Relaxed structures: InBP2

In InBP2, one In atom in 9 was replaced by Zn, Ge or Cd. All runs used one cell of 36 atoms, in which the atoms and the lattice relaxed.

Cd substituting for In in InBP2 (P3m1), 1 in 9, relaxed in r2SCAN (VASP):
{"group": "R3m", "cell": {"a": 10.836, "c": 19.041}, "sites": [["B", "9b", 0.2202, 0.1101, 0.9486], ["B", "9b", 0.2215, 0.4429, 0.2796], ["B", "9b", 0.222, 0.4441, 0.9468], ["Cd", "3a", 0, 0, 0.7891], ["In", "3a", 0, 0, 0.1165], ["In", "3a", 0, 0, 0.4476], ["In", "18c", 0.0052, 0.3362, 0.4487], ["P", "3a", 0, 0, 0.2484], ["P", "3a", 0, 0, 0.5798], ["P", "3a", 0, 0, 0.9172], ["P", "9b", 0.2152, 0.1076, 0.7147], ["P", "9b", 0.2212, 0.4425, 0.0496], ["P", "9b", 0.222, 0.444, 0.7178], ["P", "18c", 0.0001, 0.3327, 0.9147]]}

Cd substituting for In in InBP2 (P3m1), 1 in 9, relaxed in PBEsol (VASP):
{"group": "R3m", "cell": {"a": 10.706, "c": 19.052}, "sites": [["B", "9b", 0.221, 0.1105, 0.2816], ["B", "9b", 0.2218, 0.4435, 0.612], ["B", "9b", 0.2222, 0.4443, 0.2793], ["Cd", "3a", 0, 0, 0.1245], ["In", "3a", 0, 0, 0.4508], ["In", "3a", 0, 0, 0.7814], ["In", "18c", 0.0062, 0.3361, 0.783], ["P", "3a", 0, 0, 0.2516], ["P", "3a", 0, 0, 0.5821], ["P", "3a", 0, 0, 0.9131], ["P", "9b", 0.2123, 0.1061, 0.047], ["P", "9b", 0.221, 0.4419, 0.3819], ["P", "9b", 0.2217, 0.4434, 0.0507], ["P", "18c", 0.0008, 0.3339, 0.9152]]}
